Relaxed structures: ZrCoBC

The outermost plane of Co on both faces of a (100) film of ZrCoBC was replaced by Mn, Fe or Pt. The film has 24 atoms in its cell. They relaxed, at the in-plane lattice that an earlier step gave it.

A (100) film of ZrCoBC, about 10 Å thick (on the ordered crystal's own axes), relaxed in PBEsol:
24
Lattice="3.3532 0 0 0 7.3633 0 0 0 21.3827" pbc="T T F"
Co 1.677 0.072 6.427
C 0 2.715 6.538
B 0 1.222 6.575
Zr 0 4.851 6.697
Co 0 0.021 8.13
B 1.677 6.295 8.105
Zr 1.677 2.486 8.176
C 1.677 4.717 8.178
Co 1.677 0.002 9.833
B 0 1.107 9.845
C 0 2.67 9.86
Zr 0 4.88 9.899
Zr 1.677 2.483 11.484
C 1.677 4.693 11.523
B 1.677 6.256 11.538
Co 0 7.362 11.55
C 0 2.646 13.205
Zr 0 4.877 13.207
B 0 1.068 13.277
Co 1.677 7.343 13.253
Zr 1.677 2.512 14.686
C 1.677 4.649 14.845
B 1.677 6.141 14.808
Co 0 7.291 14.956

A (100) film of ZrCoBC, about 10 Å thick (on the ordered crystal's own axes), relaxed in r2SCAN:
24
Lattice="3.3532 0 0 0 7.3633 0 0 0 21.3827" pbc="T T F"
Co 1.677 0.06 6.384
B 0 1.21 6.537
C 0 2.701 6.493
Zr 0 4.842 6.64
Co 0 0.026 8.104
Zr 1.677 2.486 8.146
C 1.677 4.725 8.137
B 1.677 6.305 8.081
B 0 1.096 9.838
Co 1.677 7.36 9.824
C 0 2.662 9.856
Zr 0 4.878 9.891
Zr 1.677 2.485 11.491
C 1.677 4.701 11.526
B 1.677 6.268 11.545
Co 0 0.003 11.559
C 0 2.639 13.245
Zr 0 4.877 13.237
B 0 1.058 13.301
Co 1.677 7.337 13.279
Zr 1.677 2.521 14.743
B 1.677 6.153 14.846
C 1.677 4.663 14.889
Co 0 7.303 14.999

A (100) film of ZrCoBC, about 10 Å thick (on the ordered crystal's own axes), with Mn for the outermost Co, spin-polarized, relaxed in PBEsol:
24
Lattice="3.3532 0 0 0 7.3633 0 0 0 21.5296" pbc="T T F"
Mn 1.677 0.037 6.385
C 0 2.757 6.594
B 0 1.3 6.664
Zr 0 4.875 6.766
Co 0 0.012 8.157
B 1.677 6.249 8.24
Zr 1.677 2.502 8.274
C 1.677 4.697 8.273
Co 1.677 0.002 9.9
B 0 1.11 9.913
C 0 2.67 9.93
Zr 0 4.879 9.961
Zr 1.677 2.485 11.569
C 1.677 4.694 11.6
B 1.677 6.254 11.616
Co 0 7.361 11.629
B 0 1.114 13.29
C 0 2.666 13.256
Zr 0 4.861 13.256
Co 1.677 7.351 13.373
Zr 1.677 2.488 14.764
C 1.677 4.606 14.936
B 1.677 6.063 14.866
Mn 0 7.326 15.145

A (100) film of ZrCoBC, about 10 Å thick (on the ordered crystal's own axes), with Mn for the outermost Co, spin-polarized, relaxed in r2SCAN:
24
Lattice="3.3532 0 0 0 7.3633 0 0 0 21.5296" pbc="T T F"
Mn 1.677 0.013 6.243
C 0 2.744 6.549
B 0 1.311 6.653
Zr 0 4.86 6.697
Co 0 0.008 8.116
C 1.677 4.7 8.233
B 1.677 6.245 8.228
Zr 1.677 2.506 8.259
B 0 1.102 9.902
C 0 2.66 9.926
Zr 0 4.873 9.944
Co 1.677 7.359 9.889
Co 0 0.005 11.64
Zr 1.677 2.491 11.585
C 1.677 4.703 11.603
B 1.677 6.261 11.628
B 0 1.119 13.301
C 0 2.663 13.297
Zr 0 4.858 13.271
Co 1.677 7.355 13.414
Zr 1.677 2.503 14.832
B 1.677 6.052 14.877
C 1.677 4.619 14.981
Mn 0 7.35 15.287

A (100) film of ZrCoBC, about 10 Å thick (on the ordered crystal's own axes), with Fe for the outermost Co, spin-polarized, relaxed in PBEsol:
24
Lattice="3.3532 0 0 0 7.3633 0 0 0 21.5296" pbc="T T F"
Fe 1.677 0.056 6.443
B 0 1.274 6.64
C 0 2.748 6.592
Zr 0 4.876 6.78
Co 0 0.025 8.174
B 1.677 6.267 8.212
Zr 1.677 2.494 8.261
C 1.677 4.704 8.273
Co 1.677 0.001 9.9
B 0 1.107 9.915
C 0 2.669 9.929
Zr 0 4.881 9.966
Zr 1.677 2.482 11.564
C 1.677 4.695 11.601
B 1.677 6.257 11.615
Co 0 7.362 11.63
B 0 1.096 13.318
C 0 2.66 13.256
Zr 0 4.869 13.269
Co 1.677 7.339 13.356
Zr 1.677 2.488 14.75
C 1.677 4.615 14.938
B 1.677 6.09 14.89
Fe 0 7.307 15.087

A (100) film of ZrCoBC, about 10 Å thick (on the ordered crystal's own axes), with Fe for the outermost Co, spin-polarized, relaxed in r2SCAN:
24
Lattice="3.3532 0 0 0 7.3633 0 0 0 21.5296" pbc="T T F"
Fe 1.677 0.029 6.344
B 0 1.275 6.592
C 0 2.735 6.554
Zr 0 4.855 6.714
Co 0 0.008 8.133
Zr 1.677 2.496 8.229
C 1.677 4.701 8.237
B 1.677 6.25 8.239
B 0 1.099 9.898
C 0 2.658 9.924
Co 1.677 7.36 9.892
Zr 0 4.872 9.956
Co 0 0.003 11.637
Zr 1.677 2.491 11.574
C 1.677 4.705 11.605
B 1.677 6.265 11.631
B 0 1.113 13.291
C 0 2.663 13.293
Zr 0 4.867 13.301
Co 1.677 7.355 13.396
Zr 1.677 2.508 14.816
B 1.677 6.089 14.938
C 1.677 4.628 14.976
Fe 0 7.334 15.186

A (100) film of ZrCoBC, about 10 Å thick (on the ordered crystal's own axes), with Pt for the outermost Co, relaxed in PBEsol:
24
Lattice="3.3532 0 0 0 7.3633 0 0 0 21.5296" pbc="T T F"
Pt 1.677 7.34 6.303
B 0 1.244 6.551
C 0 2.723 6.623
Zr 0 4.827 6.757
Co 0 0.011 8.188
C 1.677 4.702 8.247
Zr 1.677 2.481 8.254
B 1.677 6.263 8.254
Co 1.677 0.007 9.902
B 0 1.11 9.915
C 0 2.672 9.934
Zr 0 4.874 9.969
Zr 1.677 2.49 11.561
C 1.677 4.692 11.596
B 1.677 6.253 11.614
Co 0 7.356 11.628
B 0 1.1 13.276
C 0 2.661 13.283
Zr 0 4.882 13.276
Co 1.677 7.352 13.342
Zr 1.677 2.536 14.773
C 1.677 4.64 14.906
B 1.677 6.119 14.979
Pt 0 0.023 15.226

A (100) film of ZrCoBC, about 10 Å thick (on the ordered crystal's own axes), with Pt for the outermost Co, relaxed in r2SCAN:
24
Lattice="3.3532 0 0 0 7.3633 0 0 0 21.5296" pbc="T T F"
Pt 1.677 7.326 6.264
B 0 1.237 6.516
C 0 2.711 6.572
Zr 0 4.813 6.7
Co 0 0.014 8.164
Zr 1.677 2.479 8.224
C 1.677 4.707 8.208
B 1.677 6.264 8.242
Co 1.677 0 9.894
B 0 1.103 9.908
C 0 2.663 9.927
Zr 0 4.87 9.962
Co 0 0 11.636
Zr 1.677 2.493 11.568
C 1.677 4.7 11.602
B 1.677 6.261 11.622
B 0 1.099 13.287
C 0 2.656 13.322
Zr 0 4.884 13.306
Co 1.677 7.35 13.365
Zr 1.677 2.55 14.829
C 1.677 4.653 14.958
B 1.677 6.126 15.013
Pt 0 0.037 15.265
